Relaxed structures: Cd2SnGeP4

In Cd2SnGeP4, one Sn atom in 4 was replaced by Pb or Bi. All runs used one cell of 32 atoms, in which the atoms and the lattice relaxed.

Pb substituting for Sn in Cd2SnGeP4 (I-4), 1 in 4, relaxed in r2SCAN (VASP):
{"group": "I-4", "cell": {"a": 8.283, "c": 22.53}, "sites": [["Cd", "4e", 0, 0, 0.2517], ["Cd", "4f", 0, 0.5, 0.5004], ["Cd", "8g", 0.2484, 0.7505, 0.8742], ["Ge", "8g", 0.2474, 0.7513, 0.1257], ["P", "8g", 0.0172, 0.7486, 0.1858], ["P", "8g", 0.0181, 0.2537, 0.4321], ["P", "8g", 0.0182, 0.2463, 0.9345], ["P", "8g", 0.0191, 0.7455, 0.6842], ["Pb", "2b", 0, 0, 0.5], ["Sn", "2a", 0, 0, 0], ["Sn", "2c", 0, 0.5, 0.25], ["Sn", "2d", 0, 0.5, 0.75]]}

Pb substituting for Sn in Cd2SnGeP4 (I-4), 1 in 4, relaxed in PBEsol (VASP):
{"group": "I-4", "cell": {"a": 8.226, "c": 22.491}, "sites": [["Cd", "4e", 0, 0, 0.2516], ["Cd", "4f", 0, 0.5, 0.5003], ["Cd", "8g", 0.2484, 0.7506, 0.8742], ["Ge", "8g", 0.2478, 0.7512, 0.1256], ["P", "8g", 0.0156, 0.7502, 0.1857], ["P", "8g", 0.0161, 0.2551, 0.4322], ["P", "8g", 0.0163, 0.2481, 0.9345], ["P", "8g", 0.0171, 0.7472, 0.6842], ["Pb", "2b", 0, 0, 0.5], ["Sn", "2a", 0, 0, 0], ["Sn", "2c", 0, 0.5, 0.25], ["Sn", "2d", 0, 0.5, 0.75]]}

Bi substituting for Sn in Cd2SnGeP4 (I-4), 1 in 4, spin-polarized, relaxed in r2SCAN (VASP):
{"group": "I-4", "cell": {"a": 8.291, "c": 22.656}, "sites": [["Bi", "2b", 0, 0, 0.5], ["Cd", "4e", 0, 0, 0.2538], ["Cd", "4f", 0, 0.5, 0.5017], ["Cd", "8g", 0.2476, 0.7511, 0.8737], ["Ge", "8g", 0.2437, 0.7525, 0.1266], ["P", "8g", 0.0154, 0.7511, 0.1873], ["P", "8g", 0.0184, 0.2451, 0.9343], ["P", "8g", 0.0191, 0.2617, 0.4304], ["P", "8g", 0.0204, 0.7441, 0.6836], ["Sn", "2a", 0, 0, 0], ["Sn", "2c", 0, 0.5, 0.25], ["Sn", "2d", 0, 0.5, 0.75]]}

Bi substituting for Sn in Cd2SnGeP4 (I-4), 1 in 4, spin-polarized, relaxed in PBEsol (VASP):
{"group": "I-4", "cell": {"a": 8.233, "c": 22.61}, "sites": [["Bi", "2b", 0, 0, 0.5], ["Cd", "4e", 0, 0, 0.2536], ["Cd", "4f", 0, 0.5, 0.5019], ["Cd", "8g", 0.2478, 0.7508, 0.8738], ["Ge", "8g", 0.2438, 0.7524, 0.1265], ["P", "8g", 0.0134, 0.7525, 0.1871], ["P", "8g", 0.0165, 0.2467, 0.9342], ["P", "8g", 0.017, 0.263, 0.4307], ["P", "8g", 0.0184, 0.746, 0.6836], ["Sn", "2a", 0, 0, 0], ["Sn", "2c", 0, 0.5, 0.25], ["Sn", "2d", 0, 0.5, 0.75]]}
